Relaxed structures: Li4GeSiS6

In Li4GeSiS6, every S atom was replaced by Se or Te. Each began in the structure of Li4GeSiS6, and the atoms and the lattice relaxed within its symmetry.

Li4GeSiS6 (Cm), relaxed in PBE (VASP):
{"group": "Cm", "cell": {"a": 6.816, "b": 11.74, "c": 6.105, "beta": 90.35}, "sites": [["Ge", "2a", 0.3351, 0.5, 0.9957], ["Li", "4b", 0.1538, 0.3324, 0.5109], ["Li", "4b", 0.3456, 0.1644, 0.0138], ["S", "2a", 0.151, 0, 0.8624], ["S", "2a", 0.3601, 0.5, 0.3802], ["S", "4b", 0.1873, 0.342, 0.9062], ["S", "4b", 0.3071, 0.1509, 0.4066], ["Si", "2a", 0.1664, 0, 0.4963]]}

Li4GeSiSe6 (Cm), held on the lattice of Li4GeSiS6, relaxed in PBE (VASP):
{"group": "Cm", "cell": {"a": 6.816, "b": 11.74, "c": 6.106, "beta": 90.35}, "sites": [["Ge", "2a", 0.3363, 0.5, 0.0036], ["Li", "4b", 0.145, 0.3333, 0.5049], ["Li", "4b", 0.3556, 0.1647, 0.011], ["Se", "2a", 0.1709, 0, 0.8841], ["Se", "2a", 0.3383, 0.5, 0.3998], ["Se", "4b", 0.1885, 0.3338, 0.8955], ["Se", "4b", 0.306, 0.1596, 0.3977], ["Si", "2a", 0.1644, 0, 0.5038]]}
